Relaxed structures: Gd2Si2O7

Hydrostatic pressure was applied to Gd2Si2O7. The atoms and the lattice relaxed at each pressure.

Gd2Si2O7 (C2/m), spin-polarized, relaxed in BEEF-vdW (VASP):
{"group": "C2/m", "cell": {"a": 7.042, "b": 9.232, "c": 4.801, "beta": 101.67}, "sites": [["Gd", "4g", 0, 0.3066, 0], ["O", "2c", 0, 0, 0.5], ["O", "4i", 0.1246, 0.5, 0.2879], ["O", "8j", 0.2342, 0.1464, 0.2251], ["Si", "4i", 0.2151, 0, 0.4132]]}

Gd2Si2O7 (C2/m), at 5 GPa, spin-polarized, relaxed in PBEsol (our DFT code):
{"group": "C2/m", "cell": {"a": 6.916, "b": 8.89, "c": 4.686, "beta": 100.89}, "sites": [["Gd", "4g", 0, 0.301, 0], ["O", "2c", 0, 0, 0.5], ["O", "4i", 0.1205, 0.5, 0.2784], ["O", "8j", 0.2411, 0.1509, 0.2302], ["Si", "4i", 0.2209, 0, 0.4198]]}

Gd2Si2O7 (C2/m), at 5 GPa, spin-polarized, relaxed in BEEF-vdW (VASP):
{"group": "C2/m", "cell": {"a": 6.998, "b": 9.056, "c": 4.73, "beta": 101.15}, "sites": [["Gd", "4g", 0, 0.303, 0], ["O", "2c", 0, 0, 0.5], ["O", "4i", 0.1239, 0.5, 0.282], ["O", "8j", 0.2382, 0.1486, 0.2297], ["Si", "4i", 0.2178, 0, 0.4179]]}

Gd2Si2O7 (C2/m), at 5 GPa, spin-polarized, relaxed in r2SCAN (our DFT code):
{"group": "C2/m", "cell": {"a": 6.946, "b": 8.934, "c": 4.687, "beta": 100.9}, "sites": [["Gd", "4g", 0, 0.3013, 0], ["O", "2c", 0, 0, 0.5], ["O", "4i", 0.1234, 0.5, 0.28], ["O", "8j", 0.2401, 0.1493, 0.2313], ["Si", "4i", 0.2193, 0, 0.42]]}

Gd2Si2O7 (C2/m), at 5 GPa, spin-polarized, relaxed in HSE06 (our DFT code):
{"group": "C2/m", "cell": {"a": 6.93, "b": 8.981, "c": 4.692, "beta": 101.12}, "sites": [["Gd", "4g", 0, 0.3031, 0], ["O", "2c", 0, 0, 0.5], ["O", "4i", 0.123, 0.5, 0.2827], ["O", "8j", 0.2382, 0.1485, 0.2287], ["Si", "4i", 0.2184, 0, 0.4174]]}

Gd2Si2O7 (C2/m), at 10 GPa, spin-polarized, relaxed in PBEsol (our DFT code):
{"group": "C2/m", "cell": {"a": 6.904, "b": 8.603, "c": 4.644, "beta": 99.8}, "sites": [["Gd", "4g", 0, 0.2936, 0], ["O", "2c", 0, 0, 0.5], ["O", "4i", 0.1219, 0.5, 0.2679], ["O", "8j", 0.2481, 0.1549, 0.2404], ["Si", "4i", 0.2253, 0, 0.4299]]}

Gd2Si2O7 (C2/m), at 10 GPa, spin-polarized, relaxed in BEEF-vdW (VASP):
{"group": "C2/m", "cell": {"a": 6.971, "b": 8.834, "c": 4.676, "beta": 100.35}, "sites": [["Gd", "4g", 0, 0.2977, 0], ["O", "2c", 0, 0, 0.5], ["O", "4i", 0.1243, 0.5, 0.2739], ["O", "8j", 0.2435, 0.1516, 0.237], ["Si", "4i", 0.2213, 0, 0.4251]]}

Gd2Si2O7 (C2/m), at 10 GPa, spin-polarized, relaxed in r2SCAN (our DFT code):
{"group": "C2/m", "cell": {"a": 6.927, "b": 8.682, "c": 4.644, "beta": 99.97}, "sites": [["Gd", "4g", 0, 0.295, 0], ["O", "2c", 0, 0, 0.5], ["O", "4i", 0.1245, 0.5, 0.2707], ["O", "8j", 0.2463, 0.1528, 0.24], ["Si", "4i", 0.2232, 0, 0.4286]]}

Gd2Si2O7 (C2/m), at 10 GPa, spin-polarized, relaxed in HSE06 (our DFT code):
{"group": "C2/m", "cell": {"a": 6.906, "b": 8.779, "c": 4.642, "beta": 100.38}, "sites": [["Gd", "4g", 0, 0.2982, 0], ["O", "2c", 0, 0, 0.5], ["O", "4i", 0.1233, 0.5, 0.2753], ["O", "8j", 0.243, 0.1513, 0.2355], ["Si", "4i", 0.2216, 0, 0.4241]]}

Gd2Si2O7 (C2/m), at 20 GPa, spin-polarized, relaxed in PBEsol (our DFT code):
{"group": "C2/m", "cell": {"a": 6.857, "b": 7.919, "c": 4.617, "beta": 97.71}, "sites": [["Gd", "4g", 0, 0.2724, 0], ["O", "2c", 0, 0, 0.5], ["O", "4i", 0.1277, 0.5, 0.2415], ["O", "8j", 0.236, 0.3354, 0.739], ["Si", "4i", 0.2353, 0, 0.4532]]}

Gd2Si2O7 (C2/m), at 20 GPa, spin-polarized, relaxed in BEEF-vdW (VASP):
{"group": "C2/m", "cell": {"a": 6.923, "b": 8.185, "c": 4.639, "beta": 98.16}, "sites": [["Gd", "4g", 0, 0.2792, 0], ["O", "2c", 0, 0, 0.5], ["O", "4i", 0.1297, 0.5, 0.2492], ["O", "8j", 0.241, 0.3395, 0.7423], ["Si", "4i", 0.2312, 0, 0.4473]]}

Gd2Si2O7 (C2/m), at 20 GPa, spin-polarized, relaxed in r2SCAN (our DFT code):
{"group": "C2/m", "cell": {"a": 6.878, "b": 8.05, "c": 4.616, "beta": 97.95}, "sites": [["Gd", "4g", 0, 0.2761, 0], ["O", "2c", 0, 0, 0.5], ["O", "4i", 0.13, 0.5, 0.246], ["O", "8j", 0.2387, 0.3384, 0.7401], ["Si", "4i", 0.2327, 0, 0.4501]]}

Gd2Si2O7 (C2/m), at 20 GPa, spin-polarized, relaxed in HSE06 (our DFT code):
{"group": "C2/m", "cell": {"a": 6.872, "b": 8.181, "c": 4.601, "beta": 98.31}, "sites": [["Gd", "4g", 0, 0.2813, 0], ["O", "2c", 0, 0, 0.5], ["O", "4i", 0.128, 0.5, 0.2527], ["O", "8j", 0.2429, 0.3404, 0.7451], ["Si", "4i", 0.2305, 0, 0.4446]]}
